Relaxed structures: GaPO4

In GaPO4, every P atom was replaced by N, Sb or Ta. Each began in the structure of GaPO4, and the atoms and the lattice relaxed within its symmetry.

GaSbO4 (P3121), relaxed in LDA (VASP):
{"group": "P3_121", "cell": {"a": 4.974, "c": 11.794}, "sites": [["Ga", "3a", 0, 0.4296, "2/3"], ["O", "6c", 0.0396, 0.6637, 0.7927], ["O", "6c", 0.0504, 0.6742, 0.2966], ["Sb", "3b", 0, 0.4297, "1/6"]]}
